Relaxed structures: HfSSe

Biaxial strain was applied to a sheet of HfSSe in its plane. Positive strain is tensile. Only the atoms relaxed in the strained cells.

A sheet of HfSSe, relaxed in PBEsol (Quantum ESPRESSO):
3
Lattice="3.6656 0 0 -1.8328 3.1745 0 0 0 16.0351" pbc="T T F"
S 0 0 6.511
Hf 0 2.116 7.903
Se 1.833 1.058 9.524

A sheet of HfSSe, +0.8% biaxial strain in its plane, relaxed in PBEsol (Quantum ESPRESSO):
3
Lattice="3.6949 0 0 -1.8474 3.1998 0 0 0 16.0351" pbc="T T F"
S 0 0 6.525
Hf 0 2.133 7.902
Se 1.847 1.067 9.511

A sheet of HfSSe, +1.6% biaxial strain in its plane, relaxed in PBEsol (Quantum ESPRESSO):
3
Lattice="3.7242 0 0 -1.8621 3.2252 0 0 0 16.0351" pbc="T T F"
S 0 0 6.539
Hf 0 2.15 7.901
Se 1.862 1.075 9.498

A sheet of HfSSe, +2.4% biaxial strain in its plane, relaxed in PBEsol (Quantum ESPRESSO):
3
Lattice="3.7535 0 0 -1.8768 3.2506 0 0 0 16.0351" pbc="T T F"
S 0 0 6.553
Hf 0 2.167 7.9
Se 1.877 1.084 9.484
